Relaxed structures: MgCdGa4O8

One point defect at a time was put into MgCdGa4O8: O vacancy (next to 1 Cd and 3 Ga); Ga vacancy; Cd-on-Ga antisite. The perfect cell has 28 atoms. Its lattice was held, and the atoms relaxed.

A neutral O vacancy (next to 1 Cd and 3 Ga) in MgCdGa4O8 (F-43m), 28-atom cell, relaxed in PBE (VASP):
27
Lattice="0 -6.0921 0 6.0921 0 0 0 0 8.6155" pbc="T T T"
Mg 6.091 0 0.011
O 3.042 -4.411 0.973
O 3.042 -1.681 0.973
Ga 1.545 -3.046 1.068
Ga 4.535 -3.046 1.088
O 0 -4.413 1.153
O 0 -1.679 1.153
Cd 2.555 0 2.495
O 1.376 -3.046 3.113
O 4.713 -3.046 3.138
Ga 6.055 -4.552 3.164
Ga 6.055 -1.54 3.164
O 4.789 0 3.318
Mg 3.035 -3.046 4.296
O 0.093 -4.803 5.149
O 0.093 -1.289 5.149
Ga 1.608 0 5.405
Ga 4.606 0 5.354
O 3.104 -4.704 5.486
O 3.104 -1.388 5.486
Cd 0.016 -3.046 6.425
O 1.678 0 7.42
O 4.468 0 7.408
Ga 3.075 -4.587 7.58
Ga 3.075 -1.505 7.58
O 1.762 -3.046 7.679
O 4.376 -3.046 7.699

A neutral Ga vacancy in MgCdGa4O8 (F-43m), 28-atom cell, spin-polarized, relaxed in PBE (VASP):
27
Lattice="0 -6.0921 0 6.0921 0 0 0 0 8.6155" pbc="T T T"
O 0 -4.293 0.932
O 3.046 -4.303 0.928
O 3.046 -1.678 0.879
Ga 1.502 -2.997 1.096
Ga 4.59 -2.997 1.096
O 0 -1.609 1.157
Cd 3.046 -6.022 2.137
O 1.508 -2.833 3.077
O 4.584 -2.833 3.077
Ga 0 -1.597 3.235
O 1.411 -0.247 3.466
O 4.681 -0.247 3.466
Mg 3.046 -3.025 4.336
O 0 -4.937 5.318
O 0 -1.376 5.302
Ga 1.541 -0.042 5.412
Ga 4.551 -0.042 5.412
O 3.046 -4.725 5.468
O 3.046 -1.411 5.559
Cd 0 -3.157 6.431
O 1.674 -6.071 7.453
O 4.418 -6.071 7.453
Ga 3.046 -4.563 7.528
Ga 3.046 -1.499 7.549
O 1.745 -3.039 7.665
O 4.347 -3.039 7.665
Mg 0 -6.071 8.602

A neutral Cd-on-Ga antisite in MgCdGa4O8 (F-43m), 28-atom cell, spin-polarized, relaxed in PBE (VASP):
28
Lattice="0 -6.0921 0 6.0921 0 0 0 0 8.6155" pbc="T T T"
O 3.046 -4.32 0.919
O 3.046 -1.697 0.892
O 0 -4.321 0.963
Ga 1.517 -2.987 1.041
Ga 4.576 -2.987 1.041
O 0 -1.598 1.159
Cd 3.046 -6.056 2.123
O 1.472 -2.906 3.072
O 4.62 -2.906 3.072
Cd 0 -4.571 3.213
Ga 0 -1.55 3.233
O 1.396 -0.163 3.457
O 4.696 -0.163 3.457
Mg 3.046 -3.021 4.324
O 0 -1.384 5.256
O 0 -4.919 5.426
Ga 1.538 -0.066 5.437
Ga 4.554 -0.066 5.437
O 3.046 -4.722 5.478
O 3.046 -1.413 5.539
Cd 0 -3.097 6.493
Ga 3.046 -4.564 7.523
Ga 3.046 -1.507 7.544
O 1.682 -0.001 7.459
O 4.41 -0.001 7.459
O 1.757 -3.03 7.67
O 4.335 -3.03 7.67
Mg 0 -6.061 8.57
